Relaxed structures: As2OTe2

Hydrostatic pressure was applied to As2OTe2. The atoms and the lattice relaxed at each pressure.

As2OTe2 (P4/nmm), unstable to distortion according to a learned potential, relaxed in PBE+D3(BJ) (VASP):
{"group": "P4/nmm", "origin": 2, "cell": {"a": 3.869, "c": 14.626}, "sites": [["As", "2c", 0.25, 0.25, 0.4264], ["As", "2c", 0.25, 0.25, 0.8574], ["O", "2b", 0.25, 0.75, 0.5], ["Te", "2c", 0.25, 0.25, 0.1006], ["Te", "2c", 0.25, 0.25, 0.679]]}

As2OTe2 (P4/nmm), at 2 GPa, relaxed in PBE+D3(BJ) (VASP):
{"group": "P4/nmm", "origin": 2, "cell": {"a": 3.845, "c": 14.349}, "sites": [["As", "2c", 0.25, 0.25, 0.4248], ["As", "2c", 0.25, 0.25, 0.8607], ["O", "2b", 0.25, 0.75, 0.5], ["Te", "2c", 0.25, 0.25, 0.0996], ["Te", "2c", 0.25, 0.25, 0.6799]]}

As2OTe2 (P4/nmm), at 4 GPa, relaxed in PBE+D3(BJ) (VASP):
{"group": "P4/nmm", "origin": 2, "cell": {"a": 3.823, "c": 14.134}, "sites": [["As", "2c", 0.25, 0.25, 0.4234], ["As", "2c", 0.25, 0.25, 0.8631], ["O", "2b", 0.25, 0.75, 0.5], ["Te", "2c", 0.25, 0.25, 0.0993], ["Te", "2c", 0.25, 0.25, 0.6805]]}

As2OTe2 (P4/nmm), at 6 GPa, relaxed in PBE+D3(BJ) (VASP):
{"group": "P4/nmm", "origin": 2, "cell": {"a": 3.802, "c": 13.95}, "sites": [["As", "2c", 0.25, 0.25, 0.4222], ["As", "2c", 0.25, 0.25, 0.8651], ["O", "2b", 0.25, 0.75, 0.5], ["Te", "2c", 0.25, 0.25, 0.0994], ["Te", "2c", 0.25, 0.25, 0.6809]]}
